Relaxed structures: In2AlAs3

One point defect at a time was put into In2AlAs3: Al vacancy; As vacancy (next to 1 Al and 3 In). The perfect cell has 24 atoms. Its lattice was held, and the atoms relaxed.

In2AlAs3 (P3m1), relaxed in PBEsol+D3(BJ) (GPAW):
{"group": "P3m1", "cell": {"a": 4.162, "c": 10.199}, "sites": [["Al", "1b", "1/3", "2/3", 0.0821], ["As", "1a", 0, 0, 0.6656], ["As", "1b", "1/3", "2/3", 0.3203], ["As", "1c", "2/3", "1/3", 0.0133], ["In", "1a", 0, 0, 0.4115], ["In", "1c", "2/3", "1/3", 0.7571]]}

A neutral Al vacancy in In2AlAs3 (P3m1), 24-atom cell, relaxed in PBEsol+D3(BJ) (GPAW):
{"group": "P3m1", "cell": {"a": 8.325, "c": 10.199}, "sites": [["Al", "3d", 0.0049, 0.5024, 0.9164], ["As", "1a", 0, 0, 0.7629], ["As", "1b", "1/3", "2/3", 0.3226], ["As", "1c", "2/3", "1/3", 0.9877], ["As", "3d", 0.1592, 0.3184, 0.97], ["As", "3d", 0.3254, 0.1627, 0.3384], ["As", "3d", 0.5016, 0.0033, 0.6746], ["In", "1b", "1/3", "2/3", 0.5829], ["In", "1c", "2/3", "1/3", 0.2499], ["In", "3d", 0.1641, 0.3281, 0.2279], ["In", "3d", 0.3041, 0.152, 0.5982]]}

A neutral As vacancy (next to 1 Al and 3 In) in In2AlAs3 (P3m1), 24-atom cell, relaxed in r2SCAN (our DFT code):
{"group": "P3m1", "cell": {"a": 8.43, "c": 10.343}, "sites": [["Al", "1a", 0, 0, 0.9382], ["Al", "3d", 0.5031, 0.0062, 0.9084], ["As", "1b", "1/3", "2/3", 0.3328], ["As", "1c", "2/3", "1/3", 0.9902], ["As", "3d", 0.1677, 0.3355, 0.9807], ["As", "3d", 0.3294, 0.1647, 0.3377], ["As", "3d", 0.5041, 0.0082, 0.6724], ["In", "1b", "1/3", "2/3", 0.5943], ["In", "1c", "2/3", "1/3", 0.2519], ["In", "3d", 0.166, 0.332, 0.2417], ["In", "3d", 0.2899, 0.145, 0.5966]]}

A neutral As vacancy (next to 1 Al and 3 In) in In2AlAs3 (P3m1), 24-atom cell, relaxed in PBEsol (our DFT code):
{"group": "P3m1", "cell": {"a": 8.41, "c": 10.305}, "sites": [["Al", "1a", 0, 0, 0.9277], ["Al", "3d", 0.5029, 0.0058, 0.9093], ["As", "1b", "1/3", "2/3", 0.3318], ["As", "1c", "2/3", "1/3", 0.9922], ["As", "3d", 0.1676, 0.3351, 0.9801], ["As", "3d", 0.3282, 0.1641, 0.3394], ["As", "3d", 0.5044, 0.0087, 0.6719], ["In", "1b", "1/3", "2/3", 0.5941], ["In", "1c", "2/3", "1/3", 0.2546], ["In", "3d", 0.1656, 0.3312, 0.2408], ["In", "3d", 0.2883, 0.1442, 0.5985]]}

A neutral As vacancy (next to 1 Al and 3 In) in In2AlAs3 (P3m1), 24-atom cell, relaxed in PBEsol+D3(BJ) (GPAW):
{"group": "P3m1", "cell": {"a": 8.325, "c": 10.199}, "sites": [["Al", "1a", 0, 0, 0.906], ["Al", "3d", 0.5022, 0.0044, 0.911], ["As", "1b", "1/3", "2/3", 0.3288], ["As", "1c", "2/3", "1/3", 0.9959], ["As", "3d", 0.1661, 0.3322, 0.9782], ["As", "3d", 0.3257, 0.1629, 0.343], ["As", "3d", 0.5046, 0.0092, 0.6719], ["In", "1b", "1/3", "2/3", 0.5921], ["In", "1c", "2/3", "1/3", 0.2605], ["In", "3d", 0.1647, 0.3294, 0.2386], ["In", "3d", 0.283, 0.1415, 0.603]]}
